Relaxed structures: Fe3Co

The amount of Zn in Fe3Co was varied, by putting it in place of one Co atom in cells of 32 and 20 atoms. In each cell the atoms and the lattice relaxed.

Fe3Co (R-3m), spin-polarized, relaxed in LDA (VASP):
{"group": "R-3m", "cell": {"a": 7.79, "c": 2.395}, "sites": [["Co", "3b", 0, 0, 0.5], ["Fe", "9d", 0, 0.5, 0.5]]}

Zn substituting for Co in Fe3Co (R-3m), 12.5% Zn, spin-polarized, relaxed in LDA (VASP):
{"group": "R-3m", "cell": {"a": 7.809, "c": 19.134}, "sites": [["Co", "3a", 0, 0, 0], ["Co", "6c", 0, 0, 0.1249], ["Co", "6c", 0, 0, 0.251], ["Co", "6c", 0, 0, 0.3735], ["Fe", "9d", 0, 0.5, 0.5], ["Fe", "9e", 0, 0.5, 0], ["Fe", "18h", 0.0019, 0.5009, 0.2497], ["Fe", "18h", 0.002, 0.501, 0.6251], ["Fe", "18h", 0.0066, 0.5033, 0.8757], ["Zn", "3b", 0, 0, 0.5]]}

Zn substituting for Co in Fe3Co (R-3m), 20% Zn, spin-polarized, relaxed in LDA (VASP):
{"group": "R-3m", "cell": {"a": 7.818, "c": 11.955}, "sites": [["Co", "6c", 0, 0, 0.2018], ["Co", "6c", 0, 0, 0.3997], ["Fe", "9e", 0, 0.5, 0], ["Fe", "18h", 0.0001, 0.5001, 0.2007], ["Fe", "18h", 0.0051, 0.5025, 0.4012], ["Zn", "3a", 0, 0, 0]]}
